Relaxed structures from a DFT study of Sn on Si's site in Si3N4 (P31c)

They can include metastable forms and reference structures, such as a clean host or a free molecule. Learned potentials proposed many of the starting structures, and made any amorphous part.

A periodic cell (N48Si35Sn, charge -1, net moment 1 μB), relaxed in HSE06:
84
Lattice="3.8763 -6.7139 5.6197 -7.7525 0 5.6197 -3.8763 -6.7139 -5.6197" pbc="T T T"
N -3.85 -6.744 -3.978
N -2.675 -8.886 -2.595
N -6.343 -6.671 -2.594
N -2.55 -4.623 -2.577
N -5.045 -9.302 -1.293
N -8.785 -6.39 -1.268
N -1.035 -6.402 -1.257
N -1.147 -2.638 -1.275
Si -3.605 -8.334 -1.202
N -3.916 -6.629 -1.226
Si -5.537 -6.093 -1.159
N -5.653 -4.368 -1.161
Si -2.552 -5.577 -1.142
Sn -1.663 -10.206 -0.011
Si -6.17 -9.587 0
Si -7.974 -7.254 -0.003
Si -0.261 -7.299 0.02
Si -5.233 -3.227 0.042
Si -2.301 -2.872 0.005
N -2.766 -8.494 0.223
N -6.334 -6.733 0.226
N -2.68 -4.552 0.234
N -5.578 -9.011 1.543
N -8.774 -7.032 1.537
N -1.677 -2.297 1.533
Si -10.296 -7.866 1.642
N -1.057 -6.975 1.554
N -5.019 -4.035 1.557
Si -1.62 -0.553 1.638
Si 0.347 -11.755 1.703
Si -2.603 -7.731 1.688
Si -5.525 -7.272 1.662
N -3.93 -6.626 1.728
Si -3.569 -4.96 1.672
N -1.082 -10.875 1.828
N -3.859 -11.158 2.525
N -7.732 -4.487 2.489
N -0.001 -4.497 2.491
Si 1.585 -3.869 2.711
Si -4.107 -12.842 2.82
Si -5.22 -10.139 2.821
Si -7.994 -6.165 2.831
Si -0.222 -6.187 2.823
Si -6.179 -3.826 2.802
Si -9.071 -3.445 2.799
Si -1.33 -3.432 2.809
Si -2.304 -10.505 2.919
N -6.472 -11.327 3.013
N -2.695 -8.806 3.048
N 1.345 -6.89 3.011
N -6.356 -6.696 3.048
N -2.619 -4.573 3.048
N -6.54 -2.145 3.021
N 2.451 -4.659 3.934
Si 2.277 -6.282 4.327
N -5.555 -4.403 4.314
N -5.05 -9.333 4.359
N -1.037 -6.392 4.357
Si -6.464 -12.311 4.452
Si -3.59 -8.398 4.477
N -3.889 -6.694 4.49
Si -5.527 -6.136 4.466
Si -2.566 -5.571 4.471
Si -7.413 -1.748 4.46
N -7.765 -8.941 5.317
N 0.002 -8.928 5.325
N -3.855 -2.214 5.27
Si -6.238 -9.612 5.617
Si -0.213 -7.237 5.626
Si -5.187 -3.262 5.556
N -6.588 -11.312 5.846
N -6.358 -6.724 5.847
N 1.45 -6.724 5.803
N -6.475 -2.138 5.833
N -2.629 -8.781 5.854
N -2.666 -4.558 5.852
N -5.526 -9.063 7.123
N -5.03 -4.073 7.051
Si -5.526 -7.335 7.233
N -1.028 -6.99 7.159
Si -2.567 -7.805 7.28
N -3.903 -6.705 7.286
Si -3.587 -4.998 7.281
N -3.84 -6.793 10.078

A periodic cell (N48Si35Sn, charge -2), relaxed in HSE06:
84
Lattice="3.8763 -6.7139 5.6197 -7.7525 0 5.6197 -3.8763 -6.7139 -5.6197" pbc="T T T"
N -3.852 -6.714 -3.998
N -2.682 -8.857 -2.614
N -6.334 -6.705 -2.582
N -2.645 -4.561 -2.625
N -1.586 -11.285 -1.44
N -5.046 -9.258 -1.317
N -8.79 -6.425 -1.252
N -1.032 -6.351 -1.283
N -1.137 -2.64 -1.299
Si -3.545 -8.332 -1.19
N -3.877 -6.639 -1.215
Si -5.504 -6.122 -1.159
Si -2.551 -5.538 -1.194
N -5.575 -4.389 -1.148
Si -6.144 -9.59 -0.004
Si -7.961 -7.269 0.01
Si -0.214 -7.315 -0.042
Si -2.279 -2.871 -0.006
Si -5.205 -3.244 0.064
Sn -2.936 -10.853 0.203
N -2.759 -8.705 0.222
N -6.311 -6.755 0.225
N -2.668 -4.549 0.216
N -8.757 -7.029 1.539
N -1.03 -6.993 1.503
N -1.655 -2.313 1.526
Si 0.234 -11.682 1.614
N -5.56 -9.03 1.555
Si -10.299 -7.838 1.637
Si -2.54 -7.827 1.622
N -4.998 -4.066 1.572
Si -1.601 -0.573 1.642
N -1.287 -10.956 1.678
Si -5.481 -7.284 1.661
N -3.869 -6.679 1.687
Si -3.533 -5 1.655
N -7.74 -4.47 2.478
N 0.032 -4.487 2.507
N -3.86 -11.167 2.685
Si -7.972 -6.154 2.821
Si -0.205 -6.19 2.78
Si -6.173 -3.83 2.81
Si 1.63 -3.839 2.817
Si -9.106 -3.435 2.758
Si -1.3 -3.432 2.807
Si -4.095 -12.868 2.857
Si -5.228 -10.133 2.87
N -6.472 -11.336 3.019
Si -2.261 -10.514 2.959
N 1.383 -6.853 2.994
N -6.315 -6.652 3.025
N -2.591 -4.584 3.03
N -6.52 -2.142 3.017
N -2.642 -8.821 3.055
N -1.028 -6.44 4.319
Si 2.294 -6.238 4.324
N -5.543 -4.382 4.332
N -5.014 -9.317 4.37
Si -2.536 -5.585 4.448
Si -7.407 -1.738 4.447
Si -6.455 -12.295 4.473
Si -3.562 -8.397 4.465
N -3.865 -6.691 4.472
Si -5.503 -6.118 4.47
N -7.692 -8.855 5.142
N 0.016 -8.938 5.338
N -3.845 -2.231 5.302
Si -6.296 -9.568 5.574
Si -0.203 -7.248 5.615
Si -5.189 -3.268 5.607
N -6.56 -11.289 5.842
N 1.483 -6.803 5.784
N -2.657 -4.564 5.828
N -6.47 -2.122 5.829
N -2.602 -8.788 5.852
N -6.334 -6.623 5.863
N -5.534 -9.039 7.099
N -5.002 -4.066 7.127
Si -5.517 -7.315 7.206
N -1.007 -6.983 7.16
Si -2.549 -7.807 7.274
N -3.878 -6.703 7.269
Si -3.552 -5.001 7.263
N -3.833 -6.774 10.048

A periodic cell (N48Si35Sn, charge +1, net moment 1 μB), relaxed in HSE06:
84
Lattice="3.8763 -6.7139 5.6197 -7.7525 0 5.6197 -3.8763 -6.7139 -5.6197" pbc="T T T"
N -3.858 -6.75 -3.968
N -2.663 -8.889 -2.584
N -6.334 -6.683 -2.582
N -2.575 -4.611 -2.578
N -5.049 -9.338 -1.301
N -8.788 -6.39 -1.265
N -1.03 -6.397 -1.276
N -1.155 -2.619 -1.264
Si -3.616 -8.38 -1.204
N -3.897 -6.678 -1.193
N -5.617 -4.392 -1.196
Si -5.528 -6.119 -1.149
Si -2.57 -5.579 -1.147
Sn -1.415 -10.109 -0.033
Si -6.18 -9.59 -0.006
Si -7.979 -7.261 0.004
Si -0.188 -7.103 0.026
Si -5.229 -3.252 0.031
Si -2.31 -2.882 0.01
N -2.773 -8.712 0.228
N -6.339 -6.737 0.232
N -2.675 -4.569 0.231
N -5.573 -9.021 1.536
N -8.783 -7.019 1.541
N -1.038 -7.038 1.526
N -5.029 -4.067 1.547
N -1.689 -2.311 1.535
Si -10.297 -7.865 1.645
Si 0.348 -11.777 1.704
N -1.12 -10.9 1.743
Si -2.609 -7.805 1.655
Si -5.522 -7.288 1.654
N -3.906 -6.679 1.677
Si -3.576 -4.991 1.658
Si -1.63 -0.578 1.653
N -0.039 -4.514 2.432
N -3.872 -11.183 2.503
N -7.737 -4.473 2.493
Si 1.526 -3.866 2.695
Si -4.098 -12.87 2.821
Si -5.224 -10.157 2.793
Si -7.974 -6.154 2.805
Si -0.237 -6.19 2.826
Si -6.172 -3.811 2.803
Si -1.362 -3.452 2.795
Si -9.072 -3.44 2.836
Si -2.319 -10.541 2.903
N -6.519 -11.296 3.036
N -2.662 -8.838 3.033
N 1.362 -6.832 3.008
N -2.634 -4.603 3.036
N -6.553 -2.135 3.027
N -6.343 -6.702 3.052
N 2.175 -4.595 4.104
N -5.005 -9.34 4.332
N -5.545 -4.384 4.314
Si -6.456 -12.317 4.443
N -1.031 -6.405 4.355
Si 2.231 -6.275 4.387
Si -5.49 -6.105 4.444
Si -3.537 -8.391 4.458
N -3.873 -6.703 4.469
Si -2.557 -5.579 4.463
Si -7.423 -1.723 4.464
N -0.002 -8.945 5.317
N -7.599 -8.813 5.338
N -3.867 -2.222 5.291
Si -6.059 -9.646 5.633
Si -0.225 -7.263 5.635
Si -5.2 -3.265 5.583
N -6.615 -11.278 5.832
N 1.428 -6.739 5.835
N -2.662 -4.563 5.843
N -6.488 -2.131 5.838
N -2.626 -8.8 5.851
N -6.305 -6.632 5.867
N -5.53 -9.038 7.143
N -5.037 -4.093 7.094
Si -5.496 -7.286 7.248
N -1.029 -7.003 7.164
Si -2.557 -7.817 7.277
N -3.878 -6.7 7.283
Si -3.569 -4.997 7.258
N -3.871 -6.75 10.077

A periodic cell (N48Si35Sn, charge +2), relaxed in HSE06:
84
Lattice="3.8763 -6.7139 5.6197 -7.7525 0 5.6197 -3.8763 -6.7139 -5.6197" pbc="T T T"
N -3.844 -6.76 -3.978
Si -3.53 -5.1 -3.83
N -2.674 -8.897 -2.641
N -6.324 -6.694 -2.58
N -2.603 -4.551 -2.554
N -8.779 -6.381 -1.252
N -0.965 -6.087 -1.252
N -4.968 -9.34 -1.242
Si -3.533 -8.367 -1.247
N -3.86 -6.668 -1.201
Si -5.509 -6.131 -1.152
N -5.616 -4.399 -1.203
N -1.145 -2.622 -1.218
Si -2.57 -5.511 -1.125
N -0.947 -8.492 -0.465
Sn -1.068 -10.363 -0.082
Si -6.154 -9.595 0.006
Si -7.967 -7.274 0.012
Si -0.315 -6.99 0.041
Si -5.216 -3.271 0.035
N -2.4 -8.602 0.093
Si -2.317 -2.866 0.054
N -6.325 -6.755 0.221
N -2.707 -4.54 0.262
N -5.53 -9.027 1.543
N -8.785 -6.995 1.539
Si -10.279 -7.87 1.623
Si -5.509 -7.288 1.645
N -1.085 -6.885 1.571
N -5.034 -4.086 1.554
N -1.682 -2.307 1.569
Si -2.541 -7.768 1.662
N -3.889 -6.702 1.658
Si -3.571 -4.994 1.683
Si -1.623 -0.583 1.654
N -1.119 -10.963 1.762
N -7.752 -4.444 2.388
N -3.873 -11.205 2.496
N -0.033 -4.501 2.457
Si 1.528 -3.866 2.683
Si -4.086 -12.891 2.821
Si -5.225 -10.193 2.771
Si -7.971 -6.115 2.796
Si -6.182 -3.822 2.791
Si -1.342 -3.441 2.831
Si -2.322 -10.559 2.889
Si -0.247 -6.16 2.86
Si -9.056 -3.443 2.908
N -6.535 -11.31 3.029
N -2.654 -8.85 2.991
N 1.329 -6.885 2.984
N -6.354 -6.701 3.019
N -6.56 -2.145 3.023
N -2.639 -4.574 3.066
N 2.152 -4.667 4.064
N -4.958 -9.388 4.34
N -5.593 -4.418 4.32
Si -6.46 -12.366 4.392
Si -3.488 -8.372 4.428
N -1.042 -6.405 4.38
Si 2.208 -6.342 4.354
Si -5.525 -6.148 4.428
N -3.886 -6.707 4.456
Si -2.565 -5.572 4.473
Si -7.408 -1.739 4.47
N -0.007 -8.943 5.331
N -3.848 -2.236 5.297
Si -0.234 -7.266 5.649
Si -5.191 -3.285 5.567
N -6.648 -11.256 5.813
Si -5.595 -9.91 5.768
N -2.631 -8.818 5.84
N -6.366 -6.83 5.788
N 1.432 -6.766 5.829
N -6.452 -2.124 5.82
N -2.66 -4.567 5.857
N -5.052 -4.123 7.074
N -5.499 -9.071 7.185
Si -5.534 -7.318 7.218
N -1.041 -7.014 7.177
Si -3.588 -5.019 7.245
Si -2.571 -7.829 7.271
N -3.91 -6.721 7.262
N -3.877 -6.768 10.07

A periodic cell (N48Si35Sn, charge +1, net moment 1 μB), relaxed in HSE06:
84
Lattice="3.8763 -6.7139 5.6197 -7.7525 0 5.6197 -3.8763 -6.7139 -5.6197" pbc="T T T"
N -3.891 -6.677 -4.016
N -2.748 -8.71 -2.616
N -6.357 -6.677 -2.593
N -2.638 -4.537 -2.58
N -0.937 -10.23 -1.271
N -8.791 -6.402 -1.276
N -1.097 -6.427 -1.317
N -1.245 -2.326 -1.31
N -5.019 -9.276 -1.249
Si -3.585 -8.283 -1.152
N -3.922 -6.605 -1.183
Si -5.549 -6.103 -1.153
Si -2.577 -5.545 -1.179
N -5.649 -4.381 -1.149
Si -0.4 -7.453 -0.106
Si -6.177 -9.58 0.004
Si -7.973 -7.261 -0.007
Sn -2.42 -10.74 0.137
Si -5.25 -3.27 0.084
Si -2.322 -2.875 0.082
N -2.708 -8.657 0.242
N -6.336 -6.749 0.215
N -2.618 -4.553 0.228
N -5.568 -9.012 1.54
N -8.792 -6.98 1.505
N -1.002 -7.017 1.515
Si 0.288 -11.687 1.648
Si -10.327 -7.77 1.614
Si -5.5 -7.269 1.637
N -5.001 -4.088 1.591
N -1.618 -2.327 1.565
N -1.176 -10.851 1.742
Si -2.558 -7.789 1.685
N -3.878 -6.661 1.7
Si -3.513 -4.99 1.67
Si -1.614 -0.585 1.688
N -3.835 -11.157 2.468
N -7.778 -4.423 2.594
N 0.23 -4.429 2.737
Si -4.121 -12.85 2.819
Si -5.218 -10.145 2.795
Si -8.012 -6.14 2.805
Si -0.178 -6.139 2.812
Si -6.158 -3.863 2.848
Si -9.145 -3.392 2.757
Si 1.825 -3.567 2.923
Si -1.207 -3.429 2.868
N -6.439 -11.373 2.992
Si -2.281 -10.49 2.958
N 1.42 -6.797 2.96
N -6.357 -6.637 2.983
N -2.495 -4.613 3.009
N -6.485 -2.164 3.016
N -2.667 -8.812 3.074
N -5.034 -9.356 4.332
Si 2.272 -7.15 4.349
N -1.021 -6.433 4.335
Si -5.551 -6.173 4.435
Si -2.549 -5.596 4.444
N -5.571 -4.428 4.392
Si -6.462 -12.301 4.454
Si -3.585 -8.404 4.476
N -3.898 -6.702 4.471
Si -7.258 -1.733 4.453
N -7.871 -9.124 4.89
N -3.872 -2.233 5.302
N -0.014 -8.965 5.364
Si -6.273 -9.649 5.517
Si -0.28 -7.284 5.636
Si -5.176 -3.3 5.649
N -6.438 -6.924 5.715
N -6.548 -11.318 5.847
N 1.428 -6.832 5.805
N -2.664 -4.568 5.819
N -2.638 -8.81 5.864
N -6.469 -2.155 5.869
N -5.651 -9.057 7.068
Si -5.556 -7.334 7.131
N -1.053 -6.981 7.155
N -3.921 -6.73 7.239
N -4.97 -4.063 7.191
Si -2.576 -7.821 7.268
Si -3.538 -5.031 7.254
N -3.826 -6.801 10.044

A periodic cell (N48Si35Sn), relaxed in DD-RSH-CAM:
84
Lattice="3.8763 -6.7139 5.6197 -7.7525 0 5.6197 -3.8763 -6.7139 -5.6197" pbc="T T T"
N -3.858 -6.747 -3.974
N -2.684 -8.888 -2.595
N -6.334 -6.68 -2.589
N -2.573 -4.615 -2.589
N -5.055 -9.333 -1.294
N -8.788 -6.394 -1.259
N -1.022 -6.386 -1.261
N -1.156 -2.622 -1.268
Si -3.612 -8.38 -1.196
N -3.894 -6.674 -1.197
Si -5.523 -6.115 -1.157
Si -2.553 -5.581 -1.155
N -5.617 -4.388 -1.199
Sn -1.333 -10.058 -0.044
Si -6.181 -9.591 0.004
Si -7.977 -7.261 0.012
Si -0.18 -7.196 0.011
Si -5.228 -3.254 0.033
Si -2.309 -2.882 0.008
N -2.772 -8.713 0.226
N -6.332 -6.747 0.221
N -2.688 -4.565 0.221
N -5.576 -9.024 1.546
N -8.779 -7.02 1.548
N -1.047 -7.023 1.52
N -1.689 -2.314 1.537
Si -10.298 -7.859 1.644
Si -2.596 -7.8 1.645
N -5.031 -4.067 1.551
Si -1.628 -0.578 1.646
Si 0.337 -11.767 1.696
N -1.136 -10.916 1.733
Si -5.518 -7.288 1.652
N -3.904 -6.679 1.671
Si -3.575 -4.994 1.652
N -0.039 -4.508 2.45
N -3.876 -11.183 2.517
N -7.734 -4.475 2.511
Si 1.525 -3.868 2.717
Si -4.099 -12.864 2.826
Si -5.222 -10.153 2.817
Si -7.974 -6.154 2.826
Si -0.238 -6.193 2.807
Si -6.175 -3.817 2.812
Si -1.36 -3.452 2.803
Si -9.072 -3.439 2.817
Si -2.318 -10.54 2.89
N -6.505 -11.313 3.026
N -2.668 -8.839 3.024
N 1.369 -6.815 3.002
N -6.33 -6.676 3.037
N -2.633 -4.604 3.029
N -6.553 -2.137 3.023
N 2.158 -4.583 4.127
N -4.987 -9.354 4.35
N -5.543 -4.384 4.325
Si -6.458 -12.309 4.449
N -1.027 -6.404 4.351
Si 2.227 -6.255 4.384
Si -3.543 -8.403 4.453
N -3.87 -6.707 4.463
Si -5.492 -6.113 4.45
Si -2.557 -5.583 4.456
Si -7.427 -1.72 4.457
N -7.595 -8.816 5.246
N -0.002 -8.947 5.329
N -3.869 -2.223 5.311
Si -6.128 -9.591 5.62
Si -0.227 -7.264 5.633
Si -5.203 -3.265 5.595
N -6.626 -11.267 5.826
N -2.61 -8.79 5.842
N 1.43 -6.758 5.825
N -2.676 -4.563 5.834
N -6.484 -2.119 5.83
N -6.301 -6.655 5.861
N -5.508 -9.04 7.141
N -5.04 -4.089 7.106
Si -5.499 -7.303 7.244
N -1.026 -7.004 7.166
Si -2.559 -7.818 7.272
N -3.878 -6.701 7.28
Si -3.572 -4.999 7.26
N -3.875 -6.747 10.071

A periodic cell (N48Si35Sn, charge -1, net moment 1 μB), relaxed in DD-RSH-CAM:
84
Lattice="3.8763 -6.7139 5.6197 -7.7525 0 5.6197 -3.8763 -6.7139 -5.6197" pbc="T T T"
N -3.852 -6.747 -3.981
N -2.686 -8.884 -2.6
N -6.34 -6.667 -2.598
N -2.545 -4.63 -2.584
N -5.046 -9.303 -1.29
N -8.785 -6.396 -1.264
N -1.034 -6.4 -1.258
N -1.149 -2.634 -1.272
Si -3.606 -8.335 -1.199
N -3.916 -6.631 -1.23
Si -5.534 -6.094 -1.162
N -5.648 -4.367 -1.161
Si -2.553 -5.578 -1.146
Sn -1.651 -10.198 -0.008
Si -6.17 -9.585 0.004
Si -7.976 -7.257 0.004
Si -0.255 -7.29 0.021
Si -5.233 -3.23 0.045
Si -2.304 -2.874 0.007
N -2.75 -8.48 0.216
N -6.334 -6.741 0.218
N -2.69 -4.551 0.228
N -5.576 -9.011 1.546
N -8.775 -7.03 1.542
N -1.677 -2.304 1.535
Si -10.297 -7.865 1.637
N -1.056 -6.977 1.554
N -5.024 -4.036 1.56
Si -1.62 -0.559 1.636
Si 0.345 -11.76 1.702
Si -2.605 -7.729 1.685
Si -5.524 -7.271 1.656
N -3.931 -6.626 1.722
Si -3.572 -4.961 1.669
N -1.085 -10.887 1.829
N -3.866 -11.162 2.547
N -7.733 -4.483 2.507
N -0.001 -4.499 2.502
Si 1.58 -3.867 2.715
Si -4.105 -12.846 2.826
Si -5.223 -10.142 2.824
Si -7.992 -6.16 2.833
Si -0.226 -6.186 2.823
Si -6.18 -3.824 2.807
Si -9.072 -3.445 2.805
Si -1.328 -3.435 2.815
Si -2.307 -10.514 2.919
N -6.471 -11.335 3.011
N -2.704 -8.816 3.038
N 1.351 -6.868 3.002
N -6.351 -6.683 3.038
N -2.614 -4.581 3.04
N -6.552 -2.146 3.015
N 2.436 -4.655 3.941
Si 2.275 -6.277 4.329
N -5.554 -4.396 4.319
N -5.049 -9.33 4.359
N -1.034 -6.397 4.358
Si -6.463 -12.312 4.453
Si -3.586 -8.397 4.471
N -3.888 -6.694 4.482
Si -5.523 -6.13 4.459
Si -2.563 -5.574 4.464
Si -7.415 -1.742 4.456
N -7.752 -8.93 5.333
N 0.001 -8.93 5.34
N -3.857 -2.217 5.29
Si -6.231 -9.61 5.622
Si -0.215 -7.241 5.63
Si -5.189 -3.262 5.567
N -6.598 -11.306 5.843
N -2.623 -8.777 5.847
N -6.347 -6.73 5.838
N 1.451 -6.743 5.798
N -2.675 -4.556 5.839
N -6.471 -2.129 5.824
N -5.527 -9.062 7.129
N -5.032 -4.079 7.059
Si -5.524 -7.333 7.23
N -1.028 -6.991 7.163
Si -2.567 -7.806 7.275
N -3.9 -6.704 7.279
Si -3.583 -4.998 7.274
N -3.844 -6.789 10.07

A periodic cell (N48Si35Sn, charge -2), relaxed in DD-RSH-CAM:
84
Lattice="3.8763 -6.7139 5.6197 -7.7525 0 5.6197 -3.8763 -6.7139 -5.6197" pbc="T T T"
N -3.854 -6.717 -4.001
N -2.693 -8.86 -2.621
N -6.332 -6.698 -2.587
N -2.635 -4.569 -2.627
N -1.599 -11.293 -1.448
N -5.049 -9.263 -1.313
N -8.788 -6.426 -1.251
N -1.031 -6.355 -1.281
N -1.14 -2.637 -1.292
Si -3.551 -8.332 -1.195
N -3.878 -6.639 -1.219
Si -5.504 -6.12 -1.16
Si -2.55 -5.542 -1.195
N -5.572 -4.388 -1.143
Si -6.148 -9.59 0
Si -7.962 -7.27 0.014
Si -0.208 -7.31 -0.036
Si -2.283 -2.869 -0.001
Si -5.204 -3.243 0.068
Sn -2.887 -10.833 0.208
N -2.765 -8.696 0.215
N -6.31 -6.761 0.219
N -2.677 -4.547 0.21
N -8.757 -7.026 1.542
N -1.032 -6.993 1.506
N -1.657 -2.314 1.529
Si 0.239 -11.687 1.615
N -5.559 -9.031 1.557
Si -10.299 -7.837 1.634
Si -2.545 -7.826 1.617
N -5.003 -4.066 1.574
Si -1.602 -0.574 1.639
N -1.28 -10.961 1.698
Si -5.482 -7.284 1.657
N -3.872 -6.677 1.682
Si -3.538 -4.999 1.651
N -7.739 -4.47 2.492
N 0.025 -4.489 2.515
N -3.857 -11.168 2.686
Si -7.971 -6.152 2.825
Si -0.208 -6.19 2.783
Si -6.175 -3.829 2.814
Si 1.621 -3.842 2.813
Si -9.102 -3.436 2.766
Si -1.304 -3.435 2.811
Si -4.094 -12.865 2.86
Si -5.224 -10.137 2.87
N -6.467 -11.34 3.012
Si -2.264 -10.518 2.966
N -2.65 -8.825 3.047
N 1.384 -6.845 2.984
N -6.313 -6.644 3.019
N -2.589 -4.592 3.023
N -6.53 -2.143 3.012
N -1.026 -6.441 4.323
Si 2.291 -6.243 4.319
N -5.542 -4.379 4.335
N -5.014 -9.317 4.367
Si -2.536 -5.587 4.444
Si -7.41 -1.734 4.444
Si -6.455 -12.296 4.468
Si -3.562 -8.398 4.46
N -3.864 -6.692 4.466
Si -5.5 -6.115 4.464
N -7.678 -8.848 5.163
N -3.846 -2.231 5.316
N 0.015 -8.936 5.351
Si -6.287 -9.568 5.581
Si -0.204 -7.248 5.621
Si -5.188 -3.266 5.611
N -6.568 -11.288 5.836
N -2.597 -8.783 5.845
N 1.482 -6.805 5.781
N -2.667 -4.563 5.821
N -6.465 -2.115 5.822
N -6.324 -6.629 5.856
N -5.531 -9.041 7.107
N -5.006 -4.069 7.127
Si -5.514 -7.317 7.202
N -1.007 -6.984 7.165
Si -2.55 -7.808 7.27
N -3.876 -6.703 7.264
Si -3.553 -5.002 7.26
N -3.835 -6.772 10.043

A periodic cell (N48Si35Sn, charge +1, net moment 1 μB), relaxed in DD-RSH-CAM:
84
Lattice="3.8763 -6.7139 5.6197 -7.7525 0 5.6197 -3.8763 -6.7139 -5.6197" pbc="T T T"
N -3.858 -6.748 -3.973
N -2.674 -8.891 -2.593
N -6.331 -6.673 -2.589
N -2.569 -4.62 -2.584
N -5.051 -9.337 -1.299
N -8.787 -6.393 -1.264
N -1.026 -6.395 -1.271
N -1.156 -2.62 -1.263
Si -3.619 -8.376 -1.209
N -3.898 -6.676 -1.197
Si -5.527 -6.118 -1.151
Si -2.569 -5.58 -1.151
N -5.615 -4.39 -1.192
Sn -1.427 -10.115 -0.019
Si -6.181 -9.59 -0.002
Si -7.979 -7.262 0.007
Si -0.191 -7.091 0.036
Si -5.228 -3.252 0.036
Si -2.31 -2.882 0.012
N -2.771 -8.697 0.219
N -6.336 -6.748 0.225
N -2.684 -4.568 0.224
N -5.571 -9.023 1.538
N -8.782 -7.018 1.543
N -1.037 -7.035 1.531
N -1.689 -2.312 1.536
Si -10.298 -7.863 1.642
N -5.031 -4.068 1.55
Si -1.628 -0.578 1.649
Si 0.349 -11.777 1.702
Si -2.608 -7.801 1.652
Si -5.52 -7.288 1.651
N -3.905 -6.679 1.672
Si -3.576 -4.992 1.655
N -1.117 -10.901 1.756
N -3.872 -11.184 2.52
N -7.737 -4.472 2.509
N -0.04 -4.512 2.45
Si 1.524 -3.868 2.697
Si -4.097 -12.87 2.823
Si -5.222 -10.158 2.797
Si -7.973 -6.15 2.808
Si -0.235 -6.189 2.828
Si -6.174 -3.811 2.807
Si -1.363 -3.452 2.797
Si -9.072 -3.442 2.838
Si -2.32 -10.54 2.911
N -6.511 -11.305 3.027
N -2.675 -8.839 3.027
N 1.37 -6.816 3
N -6.34 -6.692 3.044
N -2.627 -4.61 3.029
N -6.562 -2.137 3.019
N 2.177 -4.593 4.104
N -5.008 -9.342 4.337
N -5.545 -4.384 4.317
Si -6.455 -12.321 4.437
N -1.03 -6.406 4.356
Si 2.234 -6.273 4.382
Si -5.488 -6.104 4.44
Si -3.541 -8.39 4.454
N -3.872 -6.702 4.463
Si -2.557 -5.58 4.459
Si -7.423 -1.723 4.461
N -0.002 -8.946 5.334
N -3.868 -2.223 5.309
N -7.605 -8.816 5.353
Si -6.049 -9.653 5.642
Si -0.225 -7.264 5.637
Si -5.2 -3.266 5.588
N -6.619 -11.278 5.824
N -2.619 -8.794 5.843
N 1.431 -6.749 5.827
N -2.672 -4.561 5.835
N -6.48 -2.122 5.832
N -6.305 -6.64 5.858
N -5.534 -9.04 7.148
N -5.039 -4.096 7.097
Si -5.498 -7.289 7.243
N -1.027 -7.004 7.165
Si -2.557 -7.817 7.273
N -3.88 -6.703 7.276
Si -3.569 -5.001 7.254
N -3.871 -6.752 10.069

A periodic cell (N48Si35Sn, charge +2), relaxed in DD-RSH-CAM:
84
Lattice="3.8763 -6.7139 5.6197 -7.7525 0 5.6197 -3.8763 -6.7139 -5.6197" pbc="T T T"
N -3.843 -6.758 -3.981
Si -3.532 -5.099 -3.832
N -2.679 -8.897 -2.643
N -6.321 -6.685 -2.587
N -2.594 -4.56 -2.562
N -8.779 -6.384 -1.252
N -0.973 -6.101 -1.252
N -4.971 -9.335 -1.242
Si -3.535 -8.363 -1.248
N -3.863 -6.666 -1.205
Si -5.509 -6.13 -1.154
N -5.613 -4.399 -1.198
N -1.146 -2.622 -1.22
Si -2.571 -5.512 -1.13
N -0.958 -8.495 -0.446
Sn -1.087 -10.363 -0.069
Si -6.157 -9.594 0.009
Si -7.967 -7.276 0.015
Si -0.322 -6.995 0.042
Si -5.214 -3.271 0.04
N -2.407 -8.594 0.096
Si -2.317 -2.866 0.054
N -6.323 -6.764 0.215
N -2.715 -4.538 0.253
N -5.531 -9.028 1.546
N -8.785 -6.994 1.541
Si -10.28 -7.868 1.622
Si -5.508 -7.288 1.642
N -1.084 -6.884 1.573
N -5.034 -4.085 1.557
N -1.679 -2.309 1.568
Si -1.621 -0.584 1.65
Si -2.542 -7.764 1.663
N -3.89 -6.7 1.656
Si -3.571 -4.993 1.679
N -1.118 -10.964 1.771
N -7.749 -4.445 2.409
N -3.87 -11.205 2.509
N -0.03 -4.499 2.474
Si 1.53 -3.867 2.69
Si -4.085 -12.889 2.823
Si -5.22 -10.194 2.773
Si -7.972 -6.114 2.8
Si -6.18 -3.823 2.797
Si -1.34 -3.441 2.833
Si -2.321 -10.559 2.897
Si -0.246 -6.158 2.86
Si -9.054 -3.445 2.908
N -6.524 -11.319 3.019
N -2.66 -8.851 2.988
N 1.336 -6.87 2.975
N -6.351 -6.69 3.013
N -6.567 -2.147 3.018
N -2.63 -4.582 3.058
N 2.159 -4.667 4.067
N -4.951 -9.394 4.344
Si 2.212 -6.34 4.348
N -5.588 -4.416 4.324
Si -6.459 -12.367 4.388
Si -3.486 -8.373 4.428
N -1.041 -6.408 4.379
Si -5.525 -6.148 4.426
N -3.886 -6.709 4.452
Si -2.564 -5.574 4.468
Si -7.408 -1.738 4.466
N -0.006 -8.944 5.345
N -3.85 -2.236 5.313
Si -5.191 -3.284 5.574
Si -0.233 -7.268 5.65
N -6.66 -11.247 5.804
Si -5.608 -9.903 5.763
N -2.622 -8.811 5.836
N -6.37 -6.838 5.782
N 1.436 -6.777 5.82
N -2.67 -4.564 5.847
N -6.448 -2.117 5.815
N -5.053 -4.122 7.079
N -5.496 -9.075 7.182
Si -5.534 -7.319 7.213
N -1.039 -7.011 7.178
Si -3.588 -5.02 7.24
Si -2.57 -7.828 7.269
N -3.91 -6.722 7.255
N -3.875 -6.769 10.064
